Relaxed structures: HfTi3Si4

Biaxial strain was applied to HfTi3Si4 in the (001) plane. Positive strain is tensile. Indices refer to the conventional cell of the ordered crystal (Pm). The atoms and the rest of the lattice relaxed, so that the only stress is the imposed one.

HfTi3Si4 (Pm), -0.75% biaxial strain in the (001) plane, relaxed in PBE (VASP):
{"group": "Pm", "cell": {"a": 5.041, "b": 3.653, "c": 6.686, "beta": 90.49}, "sites": [["Hf", "1b", 0.1297, 0.5, 0.1777], ["Si", "1a", 0.1456, 0, 0.4678], ["Si", "1a", 0.3599, 0, 0.9455], ["Si", "1b", 0.6436, 0.5, 0.0391], ["Si", "1b", 0.8498, 0.5, 0.5476], ["Ti", "1a", 0.6266, 0, 0.323], ["Ti", "1a", 0.8725, 0, 0.8226], ["Ti", "1b", 0.3723, 0.5, 0.6767]]}

HfTi3Si4 (Pm), +0.75% biaxial strain in the (001) plane, relaxed in PBE (VASP):
{"group": "Pm", "cell": {"a": 5.117, "b": 3.708, "c": 6.599, "beta": 90.53}, "sites": [["Hf", "1b", 0.1296, 0.5, 0.1751], ["Si", "1a", 0.1438, 0, 0.4674], ["Si", "1a", 0.3616, 0, 0.9451], ["Si", "1b", 0.6424, 0.5, 0.0401], ["Si", "1b", 0.8511, 0.5, 0.5482], ["Ti", "1a", 0.6265, 0, 0.325], ["Ti", "1a", 0.8723, 0, 0.8247], ["Ti", "1b", 0.3727, 0.5, 0.6744]]}

HfTi3Si4 (Pm), +1.5% biaxial strain in the (001) plane, relaxed in PBE (VASP):
{"group": "Pm", "cell": {"a": 5.155, "b": 3.736, "c": 6.559, "beta": 90.55}, "sites": [["Hf", "1b", 0.1296, 0.5, 0.174], ["Si", "1a", 0.143, 0, 0.4672], ["Si", "1a", 0.3624, 0, 0.945], ["Si", "1b", 0.6419, 0.5, 0.0405], ["Si", "1b", 0.8516, 0.5, 0.5484], ["Ti", "1a", 0.6266, 0, 0.3259], ["Ti", "1a", 0.872, 0, 0.8257], ["Ti", "1b", 0.3728, 0.5, 0.6733]]}

HfTi3Si4 (Pm), +1.5% biaxial strain in the (001) plane, other dimensions held, relaxed in PBE (VASP):
{"group": "Pm", "cell": {"a": 5.155, "b": 3.736, "c": 6.641, "beta": 90.52}, "sites": [["Hf", "1b", 0.1296, 0.5, 0.1751], ["Si", "1a", 0.1438, 0, 0.4671], ["Si", "1a", 0.3616, 0, 0.9453], ["Si", "1b", 0.6423, 0.5, 0.0402], ["Si", "1b", 0.8512, 0.5, 0.5481], ["Ti", "1a", 0.6267, 0, 0.325], ["Ti", "1a", 0.8722, 0, 0.8246], ["Ti", "1b", 0.3725, 0.5, 0.6745]]}
